Relaxed structures: MnPtTe2

In MnPtTe2, every Te atom was replaced by S or Se. Each began in the structure of MnPtTe2, and the atoms and the lattice relaxed within its symmetry.

MnPtSe2 (P-3m1), held on the lattice of MnPtTe2, spin-polarized, relaxed in PBE (Quantum ESPRESSO):
{"group": "P-3m1", "cell": {"a": 4.311, "c": 5.544}, "sites": [["Mn", "1a", 0, 0, 0], ["Pt", "1b", 0, 0, 0.5], ["Se", "2d", "1/3", "2/3", 0.2741]]}
